Relaxed structures: TaMoN

Superlattices of TaMoN and TaWN were built with (100) interfaces. Each has n planes of Mo and then n of W, and n was varied. Each stands free: its atoms and lattice relaxed, so the two kinds of layer share one in-plane lattice. The two pure crystals are given unstrained, in the same structure.

Ta2MoWN2 (P4mm), 1 + 1 superlattice, relaxed in r2SCAN (VASP):
{"group": "P4mm", "cell": {"a": 3.084, "c": 7.847}, "sites": [["Mo", "1b", 0.5, 0.5, 0.4017], ["N", "1a", 0, 0, 0.8776], ["N", "1b", 0.5, 0.5, 0.1226], ["Ta", "1a", 0, 0, 0.1667], ["Ta", "1b", 0.5, 0.5, 0.8336], ["W", "1a", 0, 0, 0.5979]]}

Ta2MoWN2 (P4mm), 1 + 1 superlattice, relaxed in PBEsol (VASP):
{"group": "P4mm", "cell": {"a": 3.071, "c": 7.777}, "sites": [["Mo", "1b", 0.5, 0.5, 0.4016], ["N", "1a", 0, 0, 0.8762], ["N", "1b", 0.5, 0.5, 0.1242], ["Ta", "1a", 0, 0, 0.1642], ["Ta", "1b", 0.5, 0.5, 0.8362], ["W", "1a", 0, 0, 0.5975]]}

Ta2MoWN2 (P21/m), 2 + 2 superlattice, relaxed in PBEsol (VASP):
{"group": "P2_1/m", "cell": {"a": 6.142, "b": 3.071, "c": 7.779, "beta": 90.0}, "sites": [["Mo", "2e", 0.1246, 0.75, 0.4015], ["N", "2e", 0.1249, 0.75, 0.1241], ["N", "2e", 0.3749, 0.25, 0.8764], ["Ta", "2e", 0.1243, 0.75, 0.8359], ["Ta", "2e", 0.3742, 0.25, 0.1641], ["W", "2e", 0.3744, 0.25, 0.5978]]}
